Relaxed structures: Au2Ga2SeS3

In Au2Ga2SeS3, every Ga atom was replaced by Al, Sc or In. Each began in the structure of Au2Ga2SeS3, and the atoms and the lattice relaxed within its symmetry.

Au2Ga2SeS3 (Cm), relaxed in HSE06:
{"group": "Cm", "cell": {"a": 7.712, "b": 7.726, "c": 7.71, "beta": 119.1}, "sites": [["Au", "2a", 0.1035, 0, 0.2141], ["Au", "2a", 0.3856, 0.5, 0.7788], ["Ga", "4b", 0.0028, 0.2479, 0.5045], ["S", "2a", 0.3636, 0.5, 0.3077], ["S", "4b", 0.3506, 0.2099, 0.7051], ["Se", "2a", 0.4404, 0, 0.2803]]}

Au2Al2SeS3 (Cm), relaxed in PBEsol:
{"group": "Cm", "cell": {"a": 7.603, "b": 7.597, "c": 7.416, "beta": 120.19}, "sites": [["Al", "4b", 0.4965, 0.2524, 0.4949], ["Au", "2a", 0.1147, 0, 0.2226], ["Au", "2a", 0.3961, 0.5, 0.7825], ["S", "2a", 0.1476, 0, 0.6995], ["S", "4b", 0.1444, 0.2971, 0.2868], ["Se", "2a", 0.0599, 0.5, 0.7319]]}

Au2Al2SeS3 (Cm), relaxed in r2SCAN:
{"group": "Cm", "cell": {"a": 7.685, "b": 7.69, "c": 7.542, "beta": 120.14}, "sites": [["Al", "4b", 0.4966, 0.2529, 0.4949], ["Au", "2a", 0.1133, 0, 0.221], ["Au", "2a", 0.398, 0.5, 0.7849], ["S", "2a", 0.1404, 0, 0.6925], ["S", "4b", 0.1473, 0.293, 0.294], ["Se", "2a", 0.0606, 0.5, 0.7239]]}

Au2Sc2SeS3 (Cm), relaxed in PBEsol:
{"group": "Cm", "cell": {"a": 7.966, "b": 7.939, "c": 7.088, "beta": 122.56}, "sites": [["Au", "2a", 0.1313, 0, 0.2501], ["Au", "2a", 0.3762, 0.5, 0.7562], ["S", "2a", 0.4266, 0, 0.2618], ["S", "4b", 0.3699, 0.2089, 0.7461], ["Sc", "4b", 0.0039, 0.2513, 0.5047], ["Se", "2a", 0.3181, 0.5, 0.2303]]}

Au2Sc2SeS3 (Cm), relaxed in r2SCAN:
{"group": "Cm", "cell": {"a": 8.102, "b": 8.086, "c": 7.288, "beta": 122.73}, "sites": [["Au", "2a", 0.1284, 0, 0.2465], ["Au", "2a", 0.3782, 0.5, 0.7565], ["S", "2a", 0.4252, 0, 0.27], ["S", "4b", 0.3674, 0.2135, 0.7385], ["Sc", "4b", 0.0036, 0.2519, 0.5049], ["Se", "2a", 0.3261, 0.5, 0.2403]]}

Au2In2SeS3 (Cm), relaxed in PBEsol:
{"group": "Cm", "cell": {"a": 7.933, "b": 7.95, "c": 7.594, "beta": 120.16}, "sites": [["Au", "2a", 0.1148, 0, 0.2195], ["Au", "2a", 0.3917, 0.5, 0.7828], ["In", "4b", 0.4983, 0.2503, 0.4964], ["S", "2a", 0.1518, 0, 0.7282], ["S", "4b", 0.1349, 0.2878, 0.2609], ["Se", "2a", 0.0753, 0.5, 0.7548]]}

Au2In2SeS3 (Cm), relaxed in r2SCAN:
{"group": "Cm", "cell": {"a": 8.049, "b": 8.063, "c": 7.688, "beta": 120.47}, "sites": [["Au", "2a", 0.1151, 0, 0.2216], ["Au", "2a", 0.3919, 0.5, 0.7811], ["In", "4b", 0.498, 0.2508, 0.4962], ["S", "2a", 0.1473, 0, 0.7239], ["S", "4b", 0.1361, 0.2848, 0.2655], ["Se", "2a", 0.0776, 0.5, 0.7498]]}

Au2Al2SeS3 (Cm), held on the lattice of Au2Ga2SeS3, relaxed in HSE06:
{"group": "Cm", "cell": {"a": 7.712, "b": 7.727, "c": 7.715, "beta": 119.04}, "sites": [["Al", "4b", 0.0031, 0.2469, 0.505], ["Au", "2a", 0.106, 0, 0.2189], ["Au", "2a", 0.3827, 0.5, 0.7744], ["S", "2a", 0.3668, 0.5, 0.3145], ["S", "4b", 0.3475, 0.2094, 0.6985], ["Se", "2a", 0.4434, 0, 0.2852]]}

Au2Al2SeS3 (Cm), held on the lattice of Au2Ga2SeS3, relaxed in PBEsol:
{"group": "Cm", "cell": {"a": 7.627, "b": 7.625, "c": 7.511, "beta": 119.39}, "sites": [["Al", "4b", 0.0034, 0.2475, 0.5052], ["Au", "2a", 0.1048, 0, 0.2162], ["Au", "2a", 0.3843, 0.5, 0.7777], ["S", "2a", 0.3576, 0.5, 0.3049], ["S", "4b", 0.3521, 0.2047, 0.7089], ["Se", "2a", 0.4423, 0, 0.2731]]}

Au2Al2SeS3 (Cm), held on the lattice of Au2Ga2SeS3, relaxed in r2SCAN:
{"group": "Cm", "cell": {"a": 7.705, "b": 7.708, "c": 7.586, "beta": 119.24}, "sites": [["Al", "4b", 0.0033, 0.247, 0.5052], ["Au", "2a", 0.1048, 0, 0.2145], ["Au", "2a", 0.3841, 0.5, 0.779], ["S", "2a", 0.3645, 0.5, 0.3105], ["S", "4b", 0.3488, 0.2081, 0.703], ["Se", "2a", 0.4423, 0, 0.2796]]}
